Relaxed structures: RbNaBeF4

In RbNaBeF4, a fraction x of the Rb atoms was replaced by Cs. Every composition used one cell of 14 atoms with 2 of these sites, and the atoms and the lattice relaxed.

RbNaBeF4 (P63), relaxed in PBEsol (VASP):
{"group": "P6_3", "cell": {"a": 5.406, "c": 9.029}, "sites": [["Be", "2b", "1/3", "2/3", 0.1975], ["F", "2b", "1/3", "2/3", 0.0248], ["F", "6c", 0.0871, 0.3727, 0.2522], ["Na", "2b", "1/3", "2/3", 0.7868], ["Rb", "2a", 0, 0, 0.0005]]}

RbNaBeF4 (P63), relaxed in PBEsol+D3(BJ) (GPAW):
{"group": "P6_3", "cell": {"a": 5.349, "c": 8.944}, "sites": [["Be", "2b", "1/3", "2/3", 0.198], ["F", "2b", "1/3", "2/3", 0.023], ["F", "6c", 0.0879, 0.3664, 0.2535], ["Na", "2b", "1/3", "2/3", 0.7835], ["Rb", "2a", 0, 0, 0.0009]]}

RbNaBeF4 (P63), relaxed in MS2 (VASP):
{"group": "P6_3", "cell": {"a": 5.402, "c": 9.053}, "sites": [["Be", "2b", "1/3", "2/3", 0.197], ["F", "2b", "1/3", "2/3", 0.0253], ["F", "6c", 0.0842, 0.376, 0.2514], ["Na", "2b", "1/3", "2/3", 0.7894], ["Rb", "2a", 0, 0, 0.0001]]}

CsRbNa2Be2F8 (P3), relaxed in PBEsol+D3(BJ) (GPAW):
{"group": "P3", "cell": {"a": 5.41, "c": 9.141}, "sites": [["Be", "1b", "1/3", "2/3", 0.2032], ["Be", "1c", "2/3", "1/3", 0.6905], ["Cs", "1a", 0, 0, 0.0007], ["F", "1b", "1/3", "2/3", 0.0301], ["F", "1c", "2/3", "1/3", 0.52], ["F", "3d", 0.086, 0.3728, 0.2579], ["F", "3d", 0.3746, 0.2936, 0.7451], ["Na", "1b", "1/3", "2/3", 0.7904], ["Na", "1c", "2/3", "1/3", 0.2873], ["Rb", "1a", 0, 0, 0.5008]]}

CsRbNa2Be2F8 (P3), relaxed in MS2 (VASP):
{"group": "P3", "cell": {"a": 5.476, "c": 9.23}, "sites": [["Be", "1b", "1/3", "2/3", 0.2019], ["Be", "1c", "2/3", "1/3", 0.69], ["Cs", "1a", 0, 0, 0.0001], ["F", "1b", "1/3", "2/3", 0.0317], ["F", "1c", "2/3", "1/3", 0.5224], ["F", "3d", 0.0821, 0.3839, 0.2556], ["F", "3d", 0.3861, 0.3088, 0.7437], ["Na", "1b", "1/3", "2/3", 0.7948], ["Na", "1c", "2/3", "1/3", 0.2927], ["Rb", "1a", 0, 0, 0.5004]]}

CsNaBeF4 (P63), relaxed in PBEsol (VASP):
{"group": "P6_3", "cell": {"a": 5.539, "c": 9.351}, "sites": [["Be", "2b", "1/3", "2/3", 0.1954], ["Cs", "2a", 0, 0, 0.001], ["F", "2b", "1/3", "2/3", 0.0278], ["F", "6c", 0.0787, 0.3891, 0.2489], ["Na", "2b", "1/3", "2/3", 0.7952]]}
